Relaxed structures: CaMg2Bi2

In CaMg2Bi2, every Ca atom was replaced by Sr, Cd, Ba or Eu. Each began in the structure of CaMg2Bi2, and the atoms and the lattice relaxed within its symmetry.

CaMg2Bi2 (P-3m1), relaxed in TPSS (VASP):
{"group": "P-3m1", "cell": {"a": 4.775, "c": 7.697}, "sites": [["Bi", "2d", "1/3", "2/3", 0.24], ["Ca", "1a", 0, 0, 0], ["Mg", "2d", "1/3", "2/3", 0.6289]]}

CaMg2Bi2 (P-3m1), relaxed in PBE+D3(BJ) (CP2K):
{"group": "P-3m1", "cell": {"a": 4.732, "c": 7.634}, "sites": [["Bi", "2d", "1/3", "2/3", 0.2349], ["Ca", "1a", 0, 0, 0], ["Mg", "2d", "1/3", "2/3", 0.6253]]}

SrMg2Bi2 (P-3m1), relaxed in TPSS (VASP):
{"group": "P-3m1", "cell": {"a": 4.836, "c": 7.989}, "sites": [["Bi", "2d", "1/3", "2/3", 0.2528], ["Mg", "2d", "1/3", "2/3", 0.6264], ["Sr", "1a", 0, 0, 0]]}

CdMg2Bi2 (P-3m1), unstable to distortion according to a learned potential, relaxed in TPSS (VASP):
{"group": "P-3m1", "cell": {"a": 4.735, "c": 7.471}, "sites": [["Bi", "2d", "1/3", "2/3", 0.2224], ["Cd", "1a", 0, 0, 0], ["Mg", "2d", "1/3", "2/3", 0.6277]]}

BaMg2Bi2 (P-3m1), relaxed in TPSS (VASP):
{"group": "P-3m1", "cell": {"a": 4.899, "c": 8.279}, "sites": [["Ba", "1a", 0, 0, 0], ["Bi", "2d", "1/3", "2/3", 0.2634], ["Mg", "2d", "1/3", "2/3", 0.6234]]}

SrMg2Bi2 (P-3m1), held on the lattice of CaMg2Bi2, relaxed in TPSS (VASP):
{"group": "P-3m1", "cell": {"a": 4.776, "c": 7.694}, "sites": [["Bi", "2d", "1/3", "2/3", 0.2485], ["Mg", "2d", "1/3", "2/3", 0.6289], ["Sr", "1a", 0, 0, 0]]}
